Relaxed structures: KTlCu2Cl4

In KTlCu2Cl4, a fraction x of the Cl atoms was replaced by Br. Every composition used one cell of 8 atoms with 4 of these sites, and the atoms and the lattice relaxed.

KTlCu2Cl4 (I222), relaxed in r2SCAN (our DFT code):
{"group": "I222", "cell": {"a": 7.461, "b": 7.463, "c": 7.665}, "sites": [["Cl", "8k", 0.1954, 0.2974, 0.7821], ["Cu", "4j", 0, 0.5, 0.1773], ["K", "2a", 0, 0, 0], ["Tl", "2c", 0, 0, 0.5]]}

KTlCu2Cl4 (I222), relaxed in PBEsol (our DFT code):
{"group": "I222", "cell": {"a": 7.34, "b": 7.362, "c": 7.642}, "sites": [["Cl", "8k", 0.1969, 0.2962, 0.7837], ["Cu", "4j", 0, 0.5, 0.1739], ["K", "2a", 0, 0, 0], ["Tl", "2c", 0, 0, 0.5]]}

KTlCu2Cl4 (I222), relaxed in LDA (GPAW):
{"group": "I222", "cell": {"a": 7.164, "b": 7.167, "c": 7.274}, "sites": [["Cl", "8k", 0.2014, 0.2924, 0.7747], ["Cu", "4j", 0, 0.5, 0.1785], ["K", "2a", 0, 0, 0], ["Tl", "2c", 0, 0, 0.5]]}

KTlCu2BrCl3 (P1), relaxed in PBEsol (our DFT code):
8
Lattice="-3.7003 3.667 3.8323 3.7198 -3.7305 3.9144 3.7418 3.7699 -3.8939" pbc="T T T"
K 0.044 0.066 -0.027
Tl 3.675 3.682 -0.035
Cu 3.693 0.062 1.306
Br 5.275 -1.477 1.689
Cl 2.193 1.496 1.672
Cl -1.452 2.225 2.23
Cl 1.548 5.134 2.188
Cu 0.06 3.67 2.516

KTlCu2BrCl3 (P1), relaxed in HSE06 (our DFT code):
8
Lattice="-3.6658 3.7282 3.8369 4.001 -4.0281 4.4561 3.6362 3.9973 -4.128" pbc="T T T"
Tl 3.616 3.872 -0.065
Cl 2.337 1.412 1.733
Cu 3.871 -0.064 1.778
Br 5.488 -1.617 2.064
Cl -1.4 2.233 2.311
Cl 1.659 5.183 2.334
Cu 0.146 3.69 2.438
K 4.002 -3.798 4.376

KTlCu2Br2Cl2 (C2), relaxed in PBEsol (our DFT code):
{"group": "C2", "cell": {"a": 10.641, "b": 7.865, "c": 7.522, "beta": 134.83}, "sites": [["Br", "4c", 0.2108, 0.2818, 0.5083], ["Cl", "4c", 0.1979, 0.7047, 0.8922], ["Cu", "2b", 0, 0.3382, 0.5], ["Cu", "2b", 0, 0.6684, 0.5], ["K", "2a", 0, 0.0121, 0], ["Tl", "2a", 0, 0.5084, 0]]}

KTlCu2Br2Cl2 (C2), relaxed in LDA (GPAW):
{"group": "C2", "cell": {"a": 10.323, "b": 7.47, "c": 7.349, "beta": 134.6}, "sites": [["Br", "4c", 0.207, 0.2281, 0.4923], ["Cl", "4c", 0.1974, 0.7839, 0.8991], ["Cu", "2b", 0, 0.1616, 0.5], ["Cu", "2b", 0, 0.8218, 0.5], ["K", "2a", 0, 0.9942, 0], ["Tl", "2a", 0, 0.4982, 0]]}

KTlCu2Br2Cl2 (C2), relaxed in HSE06 (our DFT code):
{"group": "C2", "cell": {"a": 10.807, "b": 8.414, "c": 7.714, "beta": 133.9}, "sites": [["Br", "4c", 0.1971, 0.787, 0.906], ["Cl", "4c", 0.1938, 0.1962, 0.4945], ["Cu", "2b", 0, 0.1833, 0.5], ["Cu", "2b", 0, 0.8062, 0.5], ["K", "2a", 0, 0.0239, 0], ["Tl", "2a", 0, 0.5201, 0]]}

KTlCu2Br3Cl (P1), relaxed in PBEsol (our DFT code):
8
Lattice="-3.899 3.8642 4.0453 3.7761 -3.7671 3.841 3.8716 3.7411 -3.9549" pbc="T T T"
Cu 3.77 0.011 1.222
Br 5.364 -1.53 1.59
Br 2.197 1.542 1.709
Cl 1.465 5.343 2.321
Br -1.598 2.323 2.376
Cu -0.032 3.9 2.684
Tl 0.072 -0.064 3.894
K 3.697 3.875 3.873

KTlCu2Br3Cl (P1), relaxed in HSE06 (our DFT code):
8
Lattice="-4.0863 4.1078 4.439 3.8377 -3.8482 3.9518 4.0012 3.7641 -4.1893" pbc="T T T"
Br 5.443 -1.558 1.568
Cu 3.821 0.018 1.582
Br 2.217 1.595 1.829
Br -1.697 2.498 2.56
Cl 1.406 5.59 2.596
Cu -0.108 4.095 2.685
Tl 0.069 0.004 4.088
K 3.736 3.984 4.093

KTlCu2Br4 (I222), relaxed in PBEsol (our DFT code):
{"group": "I222", "cell": {"a": 7.686, "b": 7.708, "c": 7.895}, "sites": [["Br", "8k", 0.2012, 0.2953, 0.7845], ["Cu", "4j", 0, 0.5, 0.1632], ["K", "2a", 0, 0, 0], ["Tl", "2c", 0, 0, 0.5]]}

KTlCu2Br4 (I222), relaxed in HSE06 (our DFT code):
{"group": "I222", "cell": {"a": 7.884, "b": 7.917, "c": 8.384}, "sites": [["Br", "8k", 0.2039, 0.2996, 0.7305], ["Cu", "4j", 0, 0.5, 0.2754], ["K", "2a", 0, 0, 0], ["Tl", "2c", 0, 0, 0.5]]}

KTlCu2Br4 (I222), relaxed in LDA (CP2K):
{"group": "I222", "cell": {"a": 7.55, "b": 7.561, "c": 7.647}, "sites": [["Br", "8k", 0.2097, 0.295, 0.7236], ["Cu", "4j", 0, 0.5, 0.336], ["K", "2a", 0, 0, 0], ["Tl", "2c", 0, 0, 0.5]]}
